Monoclinic Sc4Se3Te3 from first principles

This crystal was derived from Al4Se3Te3 (P-1; itself made from In2Se3 by substitution) by replacing Al by Sc.

The geometry is from PBE+D3(BJ) (GPAW, 450 eV cutoff) under symmetry constraints.

Computing times, on virtual CPUs of a shared server
Method | k-points | One run
PBE+D3(BJ) (GPAW) | 9×5×4 | 3.5 min on 6 CPUs
One run is the wall time to compute the 10-atom cell from scratch, at fixed geometry with those k-points, plus any analysis of its bands, orbitals and charges, which differs between methods.

The cell's proportions changed by 22% as it relaxed. Spin-orbit coupling is left out of the properties listed below, though the crystal holds Te.

The crystal is monoclinic (P2/m). Its primitive cell in extended XYZ format, in Å:
10
Lattice="-3.9338 0 0 0 -6.7936 0.688 0 -1.1687 9.7494" pbc="T T T"
Sc 0 -4.434 2.319
Sc -1.967 -7.098 8.578
Sc -1.967 -0.865 1.859
Sc 0 -3.528 8.119
Se 0 0 0
Se -1.967 -5.353 3.741
Se -1.967 -2.609 6.696
Te 0 -6.046 6.859
Te -1.967 -3.397 0.344
Te 0 -1.916 3.579

Sc has 3 Se at 2.60 to 2.87 and 3 Te at 2.82 to 2.97 Å.

Method | Band gap (eV) | Formation energy (eV/atom) | Volume per atom (Å³) | Harmonic-mean hole mass (m_e)
PBE+D3(BJ) | 0.36 | −1.424 | 25.74 | 0.27

In PBE+D3(BJ) the gap is indirect; the valence edge is mainly Te p and Se p; the conduction edge is mainly Sc d.